Relaxed structures: HfSnS4

Biaxial strain was applied to HfSnS4 in the (100) plane. Positive strain is tensile. Indices refer to the conventional cell of the ordered crystal (P2/m). On the hexagonal axes of the simpler crystal in which Sn and Hf aren't told apart, (100) is of the type {0001}. The atoms and the rest of the lattice relaxed, so that the only stress is the imposed one.

HfSnS4 (P2/m), relaxed in PBE+D3(BJ) (VASP):
{"group": "P2/m", "cell": {"a": 5.789, "b": 3.625, "c": 6.359, "beta": 91.61}, "sites": [["Hf", "1a", 0, 0, 0], ["S", "2m", 0.2531, 0, 0.6717], ["S", "2n", 0.2541, 0.5, 0.1633], ["Sn", "1f", 0, 0.5, 0.5]]}

HfSnS4 (P2/m), relaxed in optB88-vdW (CP2K):
{"group": "P2/m", "cell": {"a": 5.826, "b": 3.675, "c": 6.471, "beta": 91.56}, "sites": [["Hf", "1a", 0, 0, 0], ["S", "2m", 0.2522, 0, 0.6749], ["S", "2n", 0.2514, 0.5, 0.16], ["Sn", "1f", 0, 0.5, 0.5]]}

HfSnS4 (P2/m), -1.5% biaxial strain in the (100) plane, relaxed in PBE+D3(BJ) (VASP):
{"group": "P2/m", "cell": {"a": 5.848, "b": 3.57, "c": 6.263, "beta": 91.55}, "sites": [["Hf", "1a", 0, 0, 0], ["S", "2m", 0.2544, 0, 0.6714], ["S", "2n", 0.2559, 0.5, 0.1632], ["Sn", "1f", 0, 0.5, 0.5]]}

HfSnS4 (P2/m), +1.5% biaxial strain in the (100) plane, relaxed in PBE+D3(BJ) (VASP):
{"group": "P2/m", "cell": {"a": 5.7, "b": 3.679, "c": 6.453, "beta": 91.67}, "sites": [["Hf", "1a", 0, 0, 0], ["S", "2m", 0.2531, 0, 0.6732], ["S", "2n", 0.2532, 0.5, 0.1638], ["Sn", "1f", 0, 0.5, 0.5]]}

HfSnS4 (P2/m), +3% biaxial strain in the (100) plane, relaxed in PBE+D3(BJ) (VASP):
{"group": "P2/m", "cell": {"a": 5.639, "b": 3.733, "c": 6.549, "beta": 91.79}, "sites": [["Hf", "1a", 0, 0, 0], ["S", "2m", 0.2517, 0, 0.6737], ["S", "2n", 0.2511, 0.5, 0.164], ["Sn", "1f", 0, 0.5, 0.5]]}

HfSnS4 (P2/m), +3% biaxial strain in the (100) plane, relaxed in r2SCAN+rVV10 (VASP):
{"group": "P2/m", "cell": {"a": 5.799, "b": 3.742, "c": 6.559, "beta": 91.41}, "sites": [["Hf", "1a", 0, 0, 0], ["S", "2m", 0.2423, 0, 0.6701], ["S", "2n", 0.2418, 0.5, 0.1643], ["Sn", "1f", 0, 0.5, 0.5]]}

HfSnS4 (P2/m), +3% biaxial strain in the (100) plane, relaxed in optB88-vdW (CP2K):
{"group": "P2/m", "cell": {"a": 5.669, "b": 3.786, "c": 6.665, "beta": 91.51}, "sites": [["Hf", "1a", 0, 0, 0], ["S", "2m", 0.2517, 0, 0.6771], ["S", "2n", 0.2493, 0.5, 0.1592], ["Sn", "1f", 0, 0.5, 0.5]]}

HfSnS4 (P2/m), +3% biaxial strain in the (100) plane, other dimensions held, relaxed in PBE+D3(BJ) (VASP):
{"group": "P2/m", "cell": {"a": 5.792, "b": 3.733, "c": 6.549, "beta": 91.67}, "sites": [["Hf", "1a", 0, 0, 0], ["S", "2m", 0.246, 0, 0.6732], ["S", "2n", 0.2453, 0.5, 0.1637], ["Sn", "1f", 0, 0.5, 0.5]]}
